Relaxed structures: Co2Ni3PtSi6

In Co2Ni3PtSi6, every Si atom was replaced by Ge or Sn. Each began in the structure of Co2Ni3PtSi6, and the atoms and the lattice relaxed within its symmetry.

Co2Ni3PtGe6 (Pm), relaxed in PBEsol (Quantum ESPRESSO):
{"group": "Pm", "cell": {"a": 5.844, "b": 3.342, "c": 8.064, "beta": 93.01}, "sites": [["Co", "1a", 0.8661, 0, 0.2041], ["Co", "1b", 0.1355, 0.5, 0.7927], ["Ge", "1a", 0.1793, 0, 0.0133], ["Ge", "1a", 0.5403, 0, 0.3718], ["Ge", "1a", 0.8648, 0, 0.6999], ["Ge", "1b", 0.1259, 0.5, 0.3044], ["Ge", "1b", 0.4663, 0.5, 0.6407], ["Ge", "1b", 0.8191, 0.5, 0.9746], ["Ni", "1a", 0.187, 0, 0.5238], ["Ni", "1a", 0.5217, 0, 0.8579], ["Ni", "1b", 0.8187, 0.5, 0.4843], ["Pt", "1b", 0.4753, 0.5, 0.1325]]}

Co2Ni3PtSn6 (Pm), relaxed in PBEsol (Quantum ESPRESSO):
{"group": "Pm", "cell": {"a": 6.337, "b": 3.614, "c": 8.648, "beta": 93.03}, "sites": [["Co", "1a", 0.8597, 0, 0.1978], ["Co", "1b", 0.1331, 0.5, 0.7921], ["Ni", "1a", 0.1928, 0, 0.5272], ["Ni", "1a", 0.5335, 0, 0.8675], ["Ni", "1b", 0.81, 0.5, 0.4793], ["Pt", "1b", 0.4725, 0.5, 0.1335], ["Sn", "1a", 0.1917, 0, 0.0113], ["Sn", "1a", 0.5407, 0, 0.3653], ["Sn", "1a", 0.8712, 0, 0.6917], ["Sn", "1b", 0.1193, 0.5, 0.3086], ["Sn", "1b", 0.4628, 0.5, 0.6488], ["Sn", "1b", 0.8126, 0.5, 0.9771]]}

Co2Ni3PtGe6 (Pm), held on the lattice of Co2Ni3PtSi6, relaxed in r2SCAN (VASP):
{"group": "Pm", "cell": {"a": 5.653, "b": 3.251, "c": 7.716, "beta": 94.8}, "sites": [["Co", "1a", 0.8637, 0, 0.2046], ["Co", "1b", 0.1403, 0.5, 0.7934], ["Ge", "1a", 0.1741, 0, 0.0145], ["Ge", "1a", 0.5388, 0, 0.3753], ["Ge", "1a", 0.8629, 0, 0.6999], ["Ge", "1b", 0.1289, 0.5, 0.305], ["Ge", "1b", 0.4689, 0.5, 0.639], ["Ge", "1b", 0.8193, 0.5, 0.9713], ["Ni", "1a", 0.1861, 0, 0.5264], ["Ni", "1a", 0.5202, 0, 0.8576], ["Ni", "1b", 0.8205, 0.5, 0.4818], ["Pt", "1b", 0.4763, 0.5, 0.1311]]}

Co2Ni3PtGe6 (Pm), held on the lattice of Co2Ni3PtSi6, relaxed in PBEsol (Quantum ESPRESSO):
{"group": "Pm", "cell": {"a": 5.648, "b": 3.242, "c": 7.702, "beta": 95.03}, "sites": [["Co", "1a", 0.8629, 0, 0.2046], ["Co", "1b", 0.141, 0.5, 0.7937], ["Ge", "1a", 0.1743, 0, 0.0153], ["Ge", "1a", 0.5381, 0, 0.375], ["Ge", "1a", 0.8625, 0, 0.6996], ["Ge", "1b", 0.1298, 0.5, 0.3049], ["Ge", "1b", 0.4692, 0.5, 0.6392], ["Ge", "1b", 0.819, 0.5, 0.9709], ["Ni", "1a", 0.1853, 0, 0.5269], ["Ni", "1a", 0.5197, 0, 0.8583], ["Ni", "1b", 0.821, 0.5, 0.481], ["Pt", "1b", 0.4773, 0.5, 0.1308]]}
